Computed properties of BaSP2O8 (C2/m)

This crystal was derived from BaTeP2O8 (C2/m) by replacing Te by S.

The geometry is from HSE06 (VASP, 520 eV cutoff) under symmetry constraints. Values from r2SCAN (VASP), the machine-learned potential MACE-MPA-0 and MS0 (VASP) follow a separate relaxation.

Computing times, on virtual CPUs of a shared Intel Xeon server
Method | k-points | One run
HSE06 (VASP) | 3×3×2 | 7.4 min on 4 CPUs
r2SCAN (VASP) | 5×5×3 | 4.4 min on 1 CPU
MS0 (VASP) | 5×5×3 | 4.9 min on 1 CPU
r2SCANh (VASP) | 3×3×2 | 2.8 min on 6 CPUs
HSE06+BSE (VASP) | 6×6×3 | 25 min on 16 CPUs
MACE-MPA-0 | n/a | under 1 s on 1 CPU
One run is the wall time to compute the 12-atom cell from scratch, at fixed geometry with those k-points, plus any analysis of its bands, orbitals and charges, which differs between methods. Semilocal runs correct the energies, forces and stresses of HSE06 (VASP) for a coarse k-mesh, and a single run's time leaves them out. The time of a method with +BSE in its name includes its semilocal bands and screening, but not the run whose gap it borrows.

A machine-learned potential finds that this structure, once disturbed, distorts and gains at least 91 meV per atom. The formation energy's elemental references include orthorhombic P and the S8 molecule. MS0 is the first meta-GGA “made simple”. MS0 typically makes a semiconductor's gap 0.6 eV too narrow. The HSE06 k-mesh is coarse, which can put its gap about 0.05 eV off.

Monoclinic, C2/m (No. 12), with a = 7.970 Å, b = 5.143 Å, c = 7.792 Å, β = 95.3°
O 4i (0.230, 0, 0.549), 4i (0.687, 0, 0.122), 8j (0.019, 0.255, 0.318)
P 4i (0.631, 0, 0.301)
S 2c (0, 0, 1/2)
Ba 2a (0, 0, 0)

P has 4 O at 1.51 to 1.56 Å; S has 6 O at 1.84 to 1.95 Å.

Band gap (eV): HSE06 gives 3.68, r2SCAN gives 2.68, MS0 gives 2.68
Formation energy (eV/atom): HSE06 gives −1.949, r2SCAN gives −2.059, MACE-MPA-0 gives −2.004, MS0 gives −2.002
Volume per atom (Å³): HSE06 gives 13.25, r2SCAN gives 13.17, MACE-MPA-0 gives 13.95, MS0 gives 13.36

In HSE06 the gap is indirect. TASK in the program GPAW has no result, as it didn't converge within the allowed steps. Excitons were added by the Bethe-Salpeter equation (HSE06+BSE, in VASP), on r2SCAN bands moved rigidly to the gap of HSE06. In tests, such excitons' binding energies lay 10 to 90% above those of published calculations. The ions are held still. In a polar crystal their screening weakens the real binding, at times severalfold if it is well under 1 eV. The equation's k-mesh and limited bands can put its refractive index 5% off, or 10% near the absorption edge. HSE06's gap is often 1 to 3 eV too narrow in a wide-gap crystal, and about 1 eV in a thin film, which puts the excitons too low by as much, and an index up to 15% too high. In HSE06+BSE, the lowest direct exciton's binding energy is 0.71 eV, the lowest bright exciton's energy is 3.30 eV and the mean refractive index at 589 nm is 2.07. The binding energy counts from the smallest direct gap, and that exciton is bright.

At 0 K, MACE-MPA-0 finds it unstable, with imaginary vibration at the zone centre (down to 390i cm⁻¹).